Relaxed structures: IrMn

Biaxial strain was applied to IrMn in the (001) plane. Positive strain is tensile. The atoms and the rest of the lattice relaxed, so that the only stress is the imposed one.

IrMn (P4/mmm), spin-polarized, relaxed in SCAN (VASP):
{"group": "P4/mmm", "cell": {"a": 2.691, "c": 3.567}, "sites": [["Ir", "1a", 0, 0, 0], ["Mn", "1d", 0.5, 0.5, 0.5]]}

IrMn (P4/mmm), -2.4% biaxial strain in the (001) plane, spin-polarized, relaxed in PBEsol (Quantum ESPRESSO):
{"group": "P4/mmm", "cell": {"a": 2.6, "c": 3.643}, "sites": [["Ir", "1a", 0, 0, 0], ["Mn", "1d", 0.5, 0.5, 0.5]]}

IrMn (P4/mmm), -2.4% biaxial strain in the (001) plane, spin-polarized, relaxed in LDA (VASP):
{"group": "P4/mmm", "cell": {"a": 2.565, "c": 3.629}, "sites": [["Ir", "1a", 0, 0, 0], ["Mn", "1d", 0.5, 0.5, 0.5]]}

IrMn (P4/mmm), -2.4% biaxial strain in the (001) plane, spin-polarized, relaxed in SCAN (VASP):
{"group": "P4/mmm", "cell": {"a": 2.626, "c": 3.649}, "sites": [["Ir", "1a", 0, 0, 0], ["Mn", "1d", 0.5, 0.5, 0.5]]}

IrMn (P4/mmm), -1.2% biaxial strain in the (001) plane, spin-polarized, relaxed in PBEsol (Quantum ESPRESSO):
{"group": "P4/mmm", "cell": {"a": 2.632, "c": 3.608}, "sites": [["Ir", "1a", 0, 0, 0], ["Mn", "1d", 0.5, 0.5, 0.5]]}

IrMn (P4/mmm), -1.2% biaxial strain in the (001) plane, spin-polarized, relaxed in LDA (VASP):
{"group": "P4/mmm", "cell": {"a": 2.596, "c": 3.594}, "sites": [["Ir", "1a", 0, 0, 0], ["Mn", "1d", 0.5, 0.5, 0.5]]}

IrMn (P4/mmm), -1.2% biaxial strain in the (001) plane, spin-polarized, relaxed in SCAN (VASP):
{"group": "P4/mmm", "cell": {"a": 2.659, "c": 3.608}, "sites": [["Ir", "1a", 0, 0, 0], ["Mn", "1d", 0.5, 0.5, 0.5]]}

IrMn (P4/mmm), +1.2% biaxial strain in the (001) plane, spin-polarized, relaxed in PBEsol (Quantum ESPRESSO):
{"group": "P4/mmm", "cell": {"a": 2.696, "c": 3.539}, "sites": [["Ir", "1a", 0, 0, 0], ["Mn", "1d", 0.5, 0.5, 0.5]]}

IrMn (P4/mmm), +1.2% biaxial strain in the (001) plane, spin-polarized, relaxed in LDA (VASP):
{"group": "P4/mmm", "cell": {"a": 2.66, "c": 3.526}, "sites": [["Ir", "1a", 0, 0, 0], ["Mn", "1d", 0.5, 0.5, 0.5]]}

IrMn (P4/mmm), +1.2% biaxial strain in the (001) plane, spin-polarized, relaxed in SCAN (VASP):
{"group": "P4/mmm", "cell": {"a": 2.723, "c": 3.526}, "sites": [["Ir", "1a", 0, 0, 0], ["Mn", "1d", 0.5, 0.5, 0.5]]}

IrMn (P4/mmm), +2.4% biaxial strain in the (001) plane, spin-polarized, relaxed in PBEsol (Quantum ESPRESSO):
{"group": "P4/mmm", "cell": {"a": 2.728, "c": 3.504}, "sites": [["Ir", "1a", 0, 0, 0], ["Mn", "1d", 0.5, 0.5, 0.5]]}

IrMn (P4/mmm), +2.4% biaxial strain in the (001) plane, spin-polarized, relaxed in LDA (VASP):
{"group": "P4/mmm", "cell": {"a": 2.691, "c": 3.492}, "sites": [["Ir", "1a", 0, 0, 0], ["Mn", "1d", 0.5, 0.5, 0.5]]}

IrMn (P4/mmm), +2.4% biaxial strain in the (001) plane, spin-polarized, relaxed in SCAN (VASP):
{"group": "P4/mmm", "cell": {"a": 2.755, "c": 3.487}, "sites": [["Ir", "1a", 0, 0, 0], ["Mn", "1d", 0.5, 0.5, 0.5]]}

IrMn (P4/mmm), +2.4% biaxial strain in the (001) plane, other dimensions held, spin-polarized, relaxed in PBEsol (Quantum ESPRESSO):
{"group": "P4/mmm", "cell": {"a": 2.728, "c": 3.572}, "sites": [["Ir", "1a", 0, 0, 0], ["Mn", "1d", 0.5, 0.5, 0.5]]}

IrMn (P4/mmm), +2.4% biaxial strain in the (001) plane, other dimensions held, spin-polarized, relaxed in LDA (VASP):
{"group": "P4/mmm", "cell": {"a": 2.691, "c": 3.56}, "sites": [["Ir", "1a", 0, 0, 0], ["Mn", "1d", 0.5, 0.5, 0.5]]}

IrMn (P4/mmm), +2.4% biaxial strain in the (001) plane, other dimensions held, spin-polarized, relaxed in SCAN (VASP):
{"group": "P4/mmm", "cell": {"a": 2.755, "c": 3.567}, "sites": [["Ir", "1a", 0, 0, 0], ["Mn", "1d", 0.5, 0.5, 0.5]]}
